Relaxed structures: HgAs2O6

In HgAs2O6, every Hg atom was replaced by Sr or Pb. Each began in the structure of HgAs2O6, and the atoms and the lattice relaxed within its symmetry.

HgAs2O6 (P-31m), relaxed in PBEsol (VASP):
{"group": "P-31m", "cell": {"a": 4.907, "c": 5.009}, "sites": [["As", "2d", "1/3", "2/3", 0.5], ["Hg", "1a", 0, 0, 0], ["O", "6k", 0, 0.379, 0.2929]]}

HgAs2O6 (P-31m), relaxed in WC (GPAW):
{"group": "P-31m", "cell": {"a": 4.913, "c": 5.015}, "sites": [["As", "2d", "1/3", "2/3", 0.5], ["Hg", "1a", 0, 0, 0], ["O", "6k", 0, 0.3789, 0.2926]]}

HgAs2O6 (P-31m), relaxed in LDA (SIESTA):
{"group": "P-31m", "cell": {"a": 4.921, "c": 4.905}, "sites": [["As", "2d", "1/3", "2/3", 0.5], ["Hg", "1a", 0, 0, 0], ["O", "6k", 0, 0.3807, 0.2849]]}

SrAs2O6 (P-31m), relaxed in PBEsol (VASP):
{"group": "P-31m", "cell": {"a": 4.902, "c": 5.436}, "sites": [["As", "2d", "1/3", "2/3", 0.5], ["O", "6k", 0, 0.3827, 0.3066], ["Sr", "1a", 0, 0, 0]]}

SrAs2O6 (P-31m), relaxed in LDA (SIESTA):
{"group": "P-31m", "cell": {"a": 4.911, "c": 5.352}, "sites": [["As", "2d", "1/3", "2/3", 0.5], ["O", "6k", 0, 0.3838, 0.3006], ["Sr", "1a", 0, 0, 0]]}

PbAs2O6 (P-31m), relaxed in PBEsol (VASP):
{"group": "P-31m", "cell": {"a": 4.925, "c": 5.478}, "sites": [["As", "2d", "1/3", "2/3", 0.5], ["O", "6k", 0, 0.3843, 0.3083], ["Pb", "1a", 0, 0, 0]]}

PbAs2O6 (P-31m), relaxed in WC (GPAW):
{"group": "P-31m", "cell": {"a": 4.932, "c": 5.471}, "sites": [["As", "2d", "1/3", "2/3", 0.5], ["O", "6k", 0, 0.3841, 0.3077], ["Pb", "1a", 0, 0, 0]]}

PbAs2O6 (P-31m), relaxed in LDA (SIESTA):
{"group": "P-31m", "cell": {"a": 4.941, "c": 5.418}, "sites": [["As", "2d", "1/3", "2/3", 0.5], ["O", "6k", 0, 0.3863, 0.303], ["Pb", "1a", 0, 0, 0]]}

SrAs2O6 (P-31m), held on the lattice of HgAs2O6, relaxed in PBEsol (VASP):
{"group": "P-31m", "cell": {"a": 4.907, "c": 5.009}, "sites": [["As", "2d", "1/3", "2/3", 0.5], ["O", "6k", 0, 0.3885, 0.2921], ["Sr", "1a", 0, 0, 0]]}

SrAs2O6 (P-31m), held on the lattice of HgAs2O6, relaxed in LDA (SIESTA):
{"group": "P-31m", "cell": {"a": 4.921, "c": 4.905}, "sites": [["As", "2d", "1/3", "2/3", 0.5], ["O", "6k", 0, 0.3917, 0.2841], ["Sr", "1a", 0, 0, 0]]}
